Relaxed structures: BaNi2GeAs

A uniaxial stress strained BaNi2GeAs along [010]. Positive strain is tensile. Indices refer to the conventional cell of the ordered crystal (C2/m). The atoms and the rest of the lattice relaxed, so that the only stress is the imposed one.

BaNi2GeAs (C2/m), -2% uniaxial strain along [010], relaxed in PBEsol (VASP):
{"group": "C2/m", "cell": {"a": 12.342, "b": 4.065, "c": 8.284, "beta": 110.54}, "sites": [["As", "4i", 0.1555, 0.5, 0.0882], ["Ba", "4i", 0.0005, 0, 0.7543], ["Ge", "4i", 0.1544, 0.5, 0.5844], ["Ni", "4i", 0.2492, 0.5, 0.8888], ["Ni", "4i", 0.2494, 0.5, 0.3856]]}

BaNi2GeAs (C2/m), -1% uniaxial strain along [010], relaxed in PBEsol (VASP):
{"group": "C2/m", "cell": {"a": 12.111, "b": 4.106, "c": 8.474, "beta": 112.27}, "sites": [["As", "4i", 0.1609, 0.5, 0.1013], ["Ba", "4i", 0.0001, 0, 0.7553], ["Ge", "4i", 0.1569, 0.5, 0.5951], ["Ni", "4i", 0.249, 0, 0.5996], ["Ni", "4i", 0.2493, 0, 0.0975]]}

BaNi2GeAs (C2/m), +1% uniaxial strain along [010], relaxed in PBEsol (VASP):
{"group": "C2/m", "cell": {"a": 11.953, "b": 4.189, "c": 8.485, "beta": 112.4}, "sites": [["As", "4i", 0.1621, 0.5, 0.1022], ["Ba", "4i", 0, 0, 0.2452], ["Ge", "4i", 0.1585, 0.5, 0.5958], ["Ni", "4i", 0.2472, 0, 0.5985], ["Ni", "4i", 0.2477, 0, 0.0962]]}

BaNi2GeAs (C2/m), +2% uniaxial strain along [010], relaxed in PBEsol (VASP):
{"group": "C2/m", "cell": {"a": 11.888, "b": 4.231, "c": 8.482, "beta": 112.42}, "sites": [["As", "4i", 0.1623, 0.5, 0.102], ["Ba", "4i", 0, 0, 0.2456], ["Ge", "4i", 0.1593, 0.5, 0.5959], ["Ni", "4i", 0.2464, 0, 0.5986], ["Ni", "4i", 0.2468, 0, 0.0959]]}

BaNi2GeAs (C2/m), +2% uniaxial strain along [010], other dimensions held, relaxed in PBEsol (VASP):
{"group": "C2/m", "cell": {"a": 12.027, "b": 4.231, "c": 8.482, "beta": 112.35}, "sites": [["As", "4i", 0.1627, 0.5, 0.1019], ["Ba", "4i", 0, 0, 0.7539], ["Ge", "4i", 0.1612, 0.5, 0.5973], ["Ni", "4i", 0.2463, 0, 0.095], ["Ni", "4i", 0.2468, 0, 0.5988]]}
